Relaxed structures: CaMg2MnSe4

One point defect at a time was put into CaMg2MnSe4: Mg vacancy; Ca vacancy; Mn vacancy. The perfect cell has 32 atoms. Its lattice was held, and the atoms relaxed.

CaMg2MnSe4 (Fmmm), spin-polarized, relaxed in r2SCAN:
{"group": "Fmmm", "cell": {"a": 7.96, "b": 7.963, "c": 11.054}, "sites": [["Ca", "4a", 0, 0, 0], ["Mg", "8f", 0.25, 0.25, 0.25], ["Mn", "4b", 0, 0, 0.5], ["Se", "8e", 0.25, 0.25, 0], ["Se", "8i", 0, 0, 0.2623]]}

CaMg2MnSe4 (Fmmm), spin-polarized, relaxed in PBEsol:
{"group": "Fmmm", "cell": {"a": 7.88, "b": 7.885, "c": 10.933}, "sites": [["Ca", "4a", 0, 0, 0], ["Mg", "8f", 0.25, 0.25, 0.25], ["Mn", "4b", 0, 0, 0.5], ["Se", "8e", 0.25, 0.25, 0], ["Se", "8i", 0, 0, 0.2644]]}

A neutral Mg vacancy in CaMg2MnSe4 (Fmmm), 32-atom cell, spin-polarized, relaxed in r2SCAN:
31
Lattice="5.6288 -5.6288 0 2.8162 8.4449 -5.5269 2.8162 8.4449 5.5269" pbc="T T T"
Ca 8.435 2.856 -5.462
Se 5.514 5.642 -2.984
Mg 5.686 2.872 -2.763
Mg 2.826 5.64 -2.763
Mg 5.644 8.458 -2.763
Se 2.9 2.772 -2.564
Se 2.828 8.328 -2.543
Se 8.41 8.597 -2.539
Se 5.612 -2.811 -0.161
Ca 5.67 5.62 -0.065
Ca 5.612 11.261 -0.064
Mn 2.847 -2.792 0.017
Se 2.806 -0.234 -0.001
Se 5.948 2.813 -0.018
Mn 2.526 2.994 0.021
Se 2.836 5.568 0.027
Mn 8.624 8.156 -0.021
Se 5.396 8.436 0.001
Mn 2.839 8.477 -0.017
Se 8.443 11.579 0.018
Se 5.569 14.095 -0.027
Ca 5.63 -0.018 0.064
Se 8.448 5.614 0.161
Se 2.966 2.779 2.539
Se 2.838 8.397 2.564
Se 8.403 8.53 2.564
Mg 5.624 2.81 2.763
Mg 2.734 5.548 2.763
Mg 8.458 5.643 2.763
Mg 5.634 8.448 2.763
Se 5.582 5.652 2.963

A neutral Mg vacancy in CaMg2MnSe4 (Fmmm), 32-atom cell, spin-polarized, relaxed in PBEsol:
31
Lattice="5.5722 -5.5722 0 2.7896 8.3618 -5.4664 2.7896 8.3618 5.4664" pbc="T T T"
Ca 8.352 2.824 -5.399
Se 5.479 5.592 -2.972
Mg 5.633 2.847 -2.733
Mg 2.794 5.58 -2.733
Mg 5.583 8.37 -2.733
Se 2.866 2.748 -2.51
Se 2.806 8.265 -2.495
Se 8.323 8.495 -2.478
Se 5.552 -2.777 -0.127
Ca 5.61 5.566 -0.067
Ca 5.57 11.142 -0.073
Mn 2.84 -2.763 0.017
Se 2.776 -0.255 -0.007
Se 5.908 2.787 -0.015
Mn 2.482 2.986 0.013
Se 2.801 5.514 0.023
Mn 8.562 8.058 -0.013
Mn 2.813 8.415 -0.017
Se 5.321 8.351 0.007
Se 8.363 11.484 0.015
Se 5.517 13.949 -0.023
Ca 5.566 -0.006 0.073
Se 8.371 5.556 0.127
Se 2.919 2.748 2.478
Se 2.807 8.315 2.517
Se 8.324 8.442 2.51
Mg 5.573 2.787 2.733
Mg 2.708 5.494 2.733
Mg 8.376 5.59 2.733
Mg 5.574 8.36 2.733
Se 5.529 5.593 2.949

A neutral Ca vacancy in CaMg2MnSe4 (Fmmm), 32-atom cell, spin-polarized, relaxed in r2SCAN:
31
Lattice="5.6288 -5.6288 0 2.8162 8.4449 -5.5269 2.8162 8.4449 5.5269" pbc="T T T"
Se 5.637 5.63 -2.899
Mg 5.666 2.815 -2.776
Mg 8.436 5.563 -2.819
Mg 2.772 5.725 -2.781
Mg 5.606 8.41 -2.805
Se 8.429 8.43 -2.593
Se 2.802 2.838 -2.528
Se 8.441 2.823 -2.495
Se 5.913 -2.919 0.011
Se 2.733 -0.122 0.011
Ca 5.587 -0.066 0.011
Mn 2.754 2.512 0.011
Se 5.269 2.792 0.011
Se 8.45 5.339 0.011
Ca 5.618 5.621 0.011
Se 2.794 5.967 0.011
Mn 3.036 8.463 0.011
Se 5.767 8.463 0.011
Mn 8.499 8.846 0.011
Ca 5.659 11.305 0.011
Se 8.523 11.424 0.011
Se 5.507 14.138 0.011
Mn 8.092 14.114 0.011
Se 8.441 2.823 2.517
Se 2.802 2.838 2.551
Se 8.429 8.43 2.616
Mg 5.666 2.815 2.799
Mg 8.436 5.563 2.842
Mg 2.772 5.725 2.804
Mg 5.606 8.41 2.828
Se 5.637 5.63 2.921

A neutral Ca vacancy in CaMg2MnSe4 (Fmmm), 32-atom cell, spin-polarized, relaxed in PBEsol:
31
Lattice="5.5722 -5.5722 0 2.7896 8.3618 -5.4664 2.7896 8.3618 5.4664" pbc="T T T"
Se 5.577 5.575 -2.893
Mg 8.354 5.516 -2.778
Mg 5.544 8.343 -2.763
Mg 5.613 2.776 -2.73
Mg 2.759 5.653 -2.735
Se 2.783 2.812 -2.481
Se 8.363 2.796 -2.45
Se 8.341 8.34 -2.534
Se 5.869 -2.92 0.011
Se 2.673 -0.134 0.011
Ca 5.519 -0.09 0.011
Mn 2.727 2.451 0.011
Se 5.198 2.747 0.011
Se 8.372 5.27 0.011
Ca 5.561 5.557 0.011
Se 2.761 5.93 0.011
Mn 3.05 8.383 0.011
Se 5.733 8.387 0.011
Mn 8.409 8.816 0.011
Ca 5.613 11.212 0.011
Se 8.468 11.343 0.011
Se 5.433 14.034 0.011
Mn 7.969 13.984 0.011
Se 2.783 2.812 2.503
Se 8.363 2.796 2.473
Se 8.341 8.34 2.556
Mg 5.613 2.776 2.753
Mg 8.354 5.516 2.801
Mg 2.759 5.653 2.758
Mg 5.544 8.343 2.785
Se 5.577 5.575 2.916

A neutral Mn vacancy in CaMg2MnSe4 (Fmmm), 32-atom cell, spin-polarized, relaxed in r2SCAN:
{"group": "Immm", "cell": {"a": 7.96, "b": 11.054, "c": 15.926}, "sites": [["Ca", "2a", 0, 0, 0], ["Ca", "2c", 0, 0, 0.5], ["Ca", "4j", 0, 0.5, 0.2486], ["Mg", "16o", 0.241, 0.2522, 0.1223], ["Mn", "2b", 0, 0.5, 0.5], ["Mn", "4i", 0, 0, 0.2496], ["Se", "4g", 0, 0.2643, 0], ["Se", "4h", 0, 0.2653, 0.5], ["Se", "8l", 0, 0.238, 0.2489], ["Se", "8m", 0.2282, 0, 0.3643], ["Se", "8m", 0.2449, 0, 0.1281]]}

A neutral Mn vacancy in CaMg2MnSe4 (Fmmm), 32-atom cell, spin-polarized, relaxed in PBEsol:
{"group": "Immm", "cell": {"a": 7.88, "b": 10.933, "c": 15.771}, "sites": [["Ca", "2a", 0, 0, 0], ["Ca", "2c", 0, 0, 0.5], ["Ca", "4j", 0, 0.5, 0.2483], ["Mg", "16o", 0.2415, 0.252, 0.1224], ["Mn", "2b", 0, 0.5, 0.5], ["Mn", "4i", 0, 0, 0.2488], ["Se", "4g", 0, 0.2666, 0], ["Se", "4h", 0, 0.268, 0.5], ["Se", "8l", 0, 0.2357, 0.2496], ["Se", "8m", 0.2257, 0, 0.3629], ["Se", "8m", 0.2438, 0, 0.1288]]}
